Computed properties of BaCaOTe (P63mc)

This crystal was built from BaZnOS (P63mc) by replacing Zn by Ca, then replacing S by Te.

Our DFT code relaxed the cell in r2SCAN, with our DFT code's soft PAW datasets, plane waves to 500 eV, Gaussian smearing of 0.02 eV. A copy was also relaxed with the hybrid HSE06 (our DFT code) and PBEsol (our DFT code).

Computing times, on virtual CPUs of a shared AMD EPYC server
Method | k-points | One run
r2SCAN (our DFT code) | 7×7×2 | 62 s on 1 CPU
r2SCAN (VASP) | 7×7×2 | not given
PBEsol (our DFT code) | 7×7×2 | 38 s on 1 CPU
r2SCAN (our DFT code, second run) | 7×7×2 | 36 s on 1 CPU
HSE06 (our DFT code) | 5×5×2 | 67 s on 2 CPUs
LC-ωPBE (our DFT code) | 5×5×2 | 86 s on 2 CPUs
One run is the wall time to compute the 8-atom cell from scratch, at fixed geometry with those k-points, plus any analysis of its bands, orbitals and charges, which differs between methods. Semilocal runs correct the energies, forces and stresses of HSE06 (our DFT code) and LC-ωPBE (our DFT code) for a coarse k-mesh, and a single run's time leaves them out.

Spin-orbit coupling is left out of the properties listed below, though the crystal holds Te. The HSE06 k-mesh is coarse, which can put its gap about 0.05 eV off.

The crystal is hexagonal (P63mc). Its primitive cell in fractional coordinates:
a, b, c = 4.542, 4.542, 13.897 Å; α, β, γ = 90°, 90°, 120°
O 0 0 0.0639
O 0 0 0.5639
Te 0.3333 0.6667 0.3218
Te 0.6667 0.3333 0.8218
Ca 0 0 0.216
Ca 0 0 0.716
Ba 0.3333 0.6667 0.0033
Ba 0.6667 0.3333 0.5033

Ba has 3 O at 2.75 Å; Ca has 1 O at 2.11 and 3 Te at 3.01 Å.

Band gap (eV): r2SCAN gives 2.79, HSE06 gives 3.09, PBEsol gives 2.19
Formation energy (eV/atom): r2SCAN gives −2.319, HSE06 gives −2.188, PBEsol gives −2.098
Volume per atom (Å³): r2SCAN gives 31.04, HSE06 gives 30.95, PBEsol gives 29.80
Mean static permittivity: r2SCAN gives 11.5, PBEsol gives 11.9
Bulk modulus (GPa): HSE06 gives 38, PBEsol gives 40
Harmonic-mean electron mass (m_e): r2SCAN gives 0.377, HSE06 gives 0.353, PBEsol gives 0.342

In r2SCAN the gap is direct; the valence edge is mainly Te p. LC-ωPBE typically makes a semiconductor's gap 4.5 eV too wide. The hybrid LC-ωPBE in our DFT code disagrees on the band gap, giving 7.61 eV.

At 0 K, r2SCAN finds no imaginary vibration at the zone centre.